Relaxed structures: Ga2Al3P4As

In Ga2Al3P4As, one Al atom in 9 (site 2 of 3) was replaced by Zn or Pb. All runs used one cell of 30 atoms, in which the atoms and the lattice relaxed.

Zn substituting for Al (site 2 of 3) in Ga2Al3P4As (Cm), 1 in 9, relaxed in PBEsol (VASP):
30
Lattice="5.8342 -3.3684 -0.0019 5.8364 3.3722 -0.0009 -1.9486 1.125 15.8051" pbc="T T T"
Ga 0.004 -0.001 0.105
Ga 3.893 0 0.105
Ga 7.783 0 0.103
P 0.002 0.002 2.443
P 3.886 0.004 2.443
P 7.779 0 2.442
Al 5.832 -1.12 3.236
Al 7.781 2.245 3.235
Al 3.895 2.251 3.236
P 1.942 -1.112 5.581
P 5.839 -1.124 5.581
P 3.88 2.245 5.581
Al 3.888 -2.245 6.278
Zn 1.944 1.125 6.293
Al 5.834 1.126 6.278
P 3.886 -2.244 8.67
P 1.941 1.127 8.656
P 5.832 1.128 8.67
Ga 0.012 0.01 9.411
Ga 3.873 0.011 9.409
Ga 7.778 -0.013 9.409
P 3.888 0.003 11.793
P 7.777 0.007 11.793
P 5.831 3.373 11.794
Al 1.942 -1.119 12.543
Al 5.834 -1.121 12.539
Al 3.887 2.249 12.543
As 1.942 -1.121 15.007
As 5.832 -1.12 15.004
As 3.888 2.25 15.007

Pb substituting for Al (site 2 of 3) in Ga2Al3P4As (Cm), 1 in 9, spin-polarized, relaxed in PBEsol (VASP):
30
Lattice="5.8951 -3.4035 0 5.8946 3.4026 0 -1.9649 1.1344 15.9609" pbc="T T T"
Ga 0.015 0.007 0.06
Ga 3.917 0.007 0.067
Ga 7.861 -0.017 0.06
P 0.029 0.016 2.422
P 3.902 0.016 2.427
P 7.86 -0.033 2.422
Al 5.857 -1.113 3.17
Al 7.859 2.223 3.169
Al 3.969 2.291 3.168
P 5.636 -0.985 5.522
P 7.858 1.966 5.52
P 4.191 2.421 5.519
Pb 1.965 1.134 6.255
Al 5.894 1.135 6.433
Al 9.823 1.134 6.433
P 3.931 -2.268 8.805
P 5.894 1.132 8.805
P 1.964 1.135 8.922
Ga 3.939 -0.006 9.594
Ga 7.862 0.015 9.592
Ga 5.882 3.393 9.592
P 3.933 -0.002 11.961
P 7.863 0.011 11.958
P 5.886 3.394 11.958
Al 1.964 -1.129 12.717
Al 5.9 -1.138 12.689
Al 3.924 2.267 12.717
As 5.898 -1.137 15.135
As 1.966 -1.133 15.176
As 3.929 2.267 15.176
